Monoclinic ScBAs2 from first principles

ScBAs2 was built from AlBN2 (Cm; itself made from BN by substitution) by replacing Al by Sc, then replacing N by As.

Structure relaxed by PBE in a DFT program. Also run on that structure: r2SCAN+D3(BJ)+SOC. Relaxed separately: the machine-learned potential MACE-MPA-0.

Computing times, on virtual CPUs of a shared Intel Xeon (Granite Rapids) server
Method | k-points | One run
PBE | 10×10×5 | 2.9 min on 4 CPUs
r2SCAN+D3(BJ)+SOC | 10×10×5 | 13 min on 6 CPUs
MACE-MPA-0 | n/a | under 1 s on 1 CPU
One run is the wall time to compute the 12-atom cell from scratch, at fixed geometry with those k-points, plus any analysis of its bands, orbitals and charges, which differs between methods.

An atom moved by 0.9 Å as the cell relaxed, so its bonds may not be those that it was built with. The density of states is a broadened average over interpolated bands, and can be 20% or more from the value at the Fermi level itself.

data_ScBAs2
_symmetry_space_group_name_H-M 'Cm'
_symmetry_Int_Tables_number 8
_cell_length_a 15.409
_cell_length_b 3.456
_cell_length_c 8.255
_cell_angle_alpha 90
_cell_angle_beta 106.82
_cell_angle_gamma 90
loop_
_atom_site_label
_atom_site_fract_x
_atom_site_fract_y
_atom_site_fract_z
B1 0.209 0 0.6559
B2 0.5465 0 0.1
B3 0.152 0 0.4588
As1 0.0439 0 0.9713
As2 0.8884 0 0.2481
As3 0.5841 0 0.3567
As4 0.713 0 0.8004
As5 0.4117 0 0.6572
As6 0.268 0 0.1919
Sc1 0.7851 0 0.4895
Sc2 0.3621 0 0.9486
Sc3 0.0362 0 0.6213

Method | Formation energy (eV/atom) | Volume per atom (Å³) | Bulk modulus (GPa) | Density of states within 0.4 eV of E_F (states/eV per atom)
PBE | −0.404 | 17.53 | n/a | 0.26
r2SCAN+D3(BJ)+SOC | n/a | n/a | n/a | 0.22
MACE-MPA-0 | −0.416 | 17.46 | 63 | n/a

It has no band gap in PBE, and the states at the Fermi level are mainly Sc d and As p.

At 0 K, MACE-MPA-0 finds no imaginary vibration in a supercell of 24 atoms.